Crystal record: Sn2Si3O10 (C2)

Sn2Si3O10 was derived from Ge2Si3O10 (Imm2; itself made from SiO2 by substitution) by replacing Ge by Sn.

The geometry is from r2SCAN (VASP, 520 eV cutoff) under symmetry constraints. Single-point runs followed with the hybrid HSE06@PBE (GPAW). Values from PBE (VASP) follow a separate relaxation.

Computing times, on virtual CPUs of a shared server
Method | k-points | One run
r2SCAN (VASP) | 5×5×5 | not given
r2SCAN (GPAW) | 5×5×5 | 17 min on 8 CPUs
PBE (VASP) | 5×5×5 | not given
HSE06@PBE (GPAW) | 3×3×3 | 6.1 min on 8 CPUs
One run is the wall time to compute the 15-atom cell from scratch, at fixed geometry with those k-points, plus any analysis of its bands, orbitals and charges, which differs between methods.

To within 0.02 Å, the relaxed crystal has the higher symmetry Imm2. In a test of crystals so near a higher symmetry, about one in twenty had stopped over 1 meV per atom short of its minimum.

The crystal is monoclinic, C2 (No. 5), with a = 11.140 Å, b = 12.598 Å, c = 7.667 Å, β = 133.5°. Its sites are O 4c (0.0000, 0.9168, 0.171), 4c (0.1655, 0.0658, 0.165), 2a (0, 0.2902, 0), 2a (0, 0.7364, 0), 4c (0.3351, 0.2512, 0.129), 4c (0.3344, 0.2512, 0.541); Si 2a (0, 0.9932, 0), 4c (0.0002, 0.7883, 0.194); Sn 4c (0.2115, 0.2168, 0.212). Si has 4 O at 1.61 to 1.63 Å; Sn has 4 O at 1.92 to 1.94 Å.

Band gap (eV): r2SCAN gives 3.93, HSE06@PBE gives 5.10, PBE gives 3.02
Formation energy (eV/atom): r2SCAN gives −2.352, PBE gives −2.168
Volume per atom (Å³): r2SCAN gives 26.04, PBE gives 26.55
Harmonic-mean electron mass (m_e): r2SCAN gives 0.836, PBE gives 0.810
Harmonic-mean hole mass (m_e): r2SCAN gives 3.05, PBE gives 2.94

In r2SCAN the gap is direct; the valence edge is mainly O p; the conduction edge is mainly Sn s, O p and O s. mBJ in the program VASP has no result, as it failed a test of convergence.

At 0 K, the machine-learned potential MACE-MPA-0 finds it unstable, with imaginary vibration at the zone centre (down to 35i cm⁻¹).